Relaxed structures: SrMoO4

The amount of Co in SrMoO4 was varied, by putting it in place of one Mo atom in cells of 48 and 24 atoms. In each cell the atoms and the lattice relaxed.

Co substituting for Mo in SrMoO4 (I41/a), 12.5% Co, spin-polarized, relaxed in r2SCAN (doubtful: the cell's symmetry or starting geometry may have kept it from a lower structure):
{"group": "I-4", "cell": {"a": 7.628, "c": 24.014}, "sites": [["Co", "2d", 0, 0.5, 0.75], ["Mo", "2a", 0, 0, 0], ["Mo", "2b", 0, 0, 0.5], ["Mo", "2c", 0, 0.5, 0.25], ["Mo", "8g", 0.2488, 0.7501, 0.3752], ["O", "8g", 0.0483, 0.3189, 0.7864], ["O", "8g", 0.0496, 0.8126, 0.5408], ["O", "8g", 0.05, 0.8129, 0.0408], ["O", "8g", 0.0508, 0.3133, 0.2909], ["O", "8g", 0.0615, 0.1947, 0.6638], ["O", "8g", 0.0619, 0.6975, 0.4158], ["O", "8g", 0.0622, 0.6999, 0.9153], ["O", "8g", 0.0651, 0.1985, 0.1666], ["Sr", "4e", 0, 0, 0.2514], ["Sr", "4f", 0, 0.5, 0.5001], ["Sr", "8g", 0.2491, 0.2508, 0.8746]]}

Co substituting for Mo in SrMoO4 (I41/a), 12.5% Co, spin-polarized, relaxed in PBEsol (doubtful):
{"group": "I-4", "cell": {"a": 7.577, "c": 23.893}, "sites": [["Co", "2d", 0, 0.5, 0.75], ["Mo", "2a", 0, 0, 0], ["Mo", "2b", 0, 0, 0.5], ["Mo", "2c", 0, 0.5, 0.25], ["Mo", "8g", 0.249, 0.7506, 0.3749], ["O", "8g", 0.0396, 0.322, 0.7884], ["O", "8g", 0.0501, 0.8113, 0.541], ["O", "8g", 0.0504, 0.8117, 0.0411], ["O", "8g", 0.0525, 0.3121, 0.2911], ["O", "8g", 0.0594, 0.193, 0.6641], ["O", "8g", 0.0607, 0.6973, 0.4158], ["O", "8g", 0.0618, 0.6997, 0.9158], ["O", "8g", 0.0639, 0.1982, 0.1671], ["Sr", "4e", 0, 0, 0.2516], ["Sr", "4f", 0, 0.5, 0.0001], ["Sr", "8g", 0.2482, 0.2512, 0.8747]]}

Co substituting for Mo in SrMoO4 (I41/a), 12.5% Co, spin-polarized, relaxed in r2SCAN+rVV10 (doubtful: the cell's symmetry or starting geometry may have kept it from a lower structure):
{"group": "I-4", "cell": {"a": 7.592, "c": 23.837}, "sites": [["Co", "2d", 0, 0.5, 0.75], ["Mo", "2a", 0, 0, 0], ["Mo", "2b", 0, 0, 0.5], ["Mo", "2c", 0, 0.5, 0.25], ["Mo", "8g", 0.2486, 0.75, 0.3752], ["O", "8g", 0.0474, 0.318, 0.7868], ["O", "8g", 0.0484, 0.8115, 0.5411], ["O", "8g", 0.0487, 0.8117, 0.0412], ["O", "8g", 0.0496, 0.3122, 0.2912], ["O", "8g", 0.0604, 0.6986, 0.4162], ["O", "8g", 0.0605, 0.1957, 0.6641], ["O", "8g", 0.0613, 0.701, 0.9156], ["O", "8g", 0.0639, 0.1996, 0.167], ["Sr", "4e", 0, 0, 0.2513], ["Sr", "4f", 0, 0.5, 0.5002], ["Sr", "8g", 0.2486, 0.2508, 0.8745]]}

Co substituting for Mo in SrMoO4 (I41/a), 25% Co, spin-polarized, relaxed in r2SCAN:
24
Lattice="2.6854 -2.7114 -6.0151 2.6854 -2.7114 6.0151 -5.3299 -5.3819 0" pbc="T T T"
O 1.338 -4.696 -5.1
O -1.272 -6.109 -5.006
Mo 0.031 -8.104 -2.996
Sr -2.655 -5.392 -2.968
Co 0.01 -2.701 -2.954
O 0.74 -3.994 -2.145
O -0.701 -6.819 -2.016
O 1.984 -6.835 -0.987
O 3.407 -3.99 -0.987
O -3.352 -6.757 -0.942
O -1.957 -4.027 -0.942
Mo -2.642 -8.078 -0.004
Sr 0.039 -5.387 -0.01
Mo -2.668 -2.707 -0.004
O 1.368 -3.417 0.915
O -1.352 -7.387 1.009
O -3.934 -6.114 2.029
O -1.375 -4.67 2.029
O 1.52 -6.098 2.116
O 3.871 -4.727 2.116
Sr 0.01 -2.701 2.973
O 1.965 -4.119 3.87
O -1.923 -6.676 3.999
Sr 2.667 -2.727 6.006

Co substituting for Mo in SrMoO4 (I41/a), 25% Co, spin-polarized, relaxed in PBEsol (doubtful):
24
Lattice="2.6635 -2.6642 -5.997 2.6635 -2.6642 5.997 -5.3292 -5.3307 0" pbc="T T T"
O 1.328 -4.627 -5.068
O -1.292 -6.031 -4.993
Mo -0.002 -7.994 -2.989
Sr -2.665 -5.33 -2.962
O 0.734 -3.832 -2.085
O -0.716 -6.703 -2.006
O 1.953 -6.717 -1.003
O 3.373 -3.941 -1.003
O -3.363 -6.654 -0.93
O -1.967 -4.007 -0.93
Mo -2.672 -7.986 0
Sr 0.017 -5.315 0.001
Sr 5.309 -5.344 0.001
Mo -2.659 -2.674 0
O 1.334 -3.367 0.929
O -1.375 -7.293 1.004
O -3.956 -6.044 2.024
O -1.374 -4.617 2.024
O 1.499 -6.064 2.064
O 3.827 -4.594 2.064
Co 2.663 -5.329 2.99
Sr -0.001 -2.665 2.963
O 1.929 -4.162 3.912
O -1.951 -6.622 3.991

Co substituting for Mo in SrMoO4 (I41/a), 25% Co, spin-polarized, relaxed in r2SCAN+rVV10:
24
Lattice="2.6702 -2.7037 -5.9697 2.6702 -2.7037 5.9697 -5.2933 -5.3602 0" pbc="T T T"
O 1.335 -4.674 -5.053
O -1.265 -6.103 -4.962
Mo 0.035 -8.076 -2.969
Sr -2.635 -5.372 -2.946
Co 0.012 -2.692 -2.936
O 0.739 -3.983 -2.126
O -0.705 -6.797 -1.989
O 1.97 -6.815 -0.989
O 3.394 -3.976 -0.989
O -3.342 -6.73 -0.939
O -1.928 -4.014 -0.939
Mo -2.621 -8.044 -0.004
Sr 0.047 -5.373 -0.005
Sr 5.317 -5.418 -0.005
Mo -2.649 -2.7 -0.004
O 1.359 -3.414 0.917
O -1.334 -7.345 1.007
O -3.907 -6.102 2.008
O -1.363 -4.642 2.008
O 1.519 -6.099 2.085
O 3.845 -4.692 2.085
Sr 0.012 -2.692 2.952
O 1.955 -4.104 3.844
O -1.894 -6.65 3.981
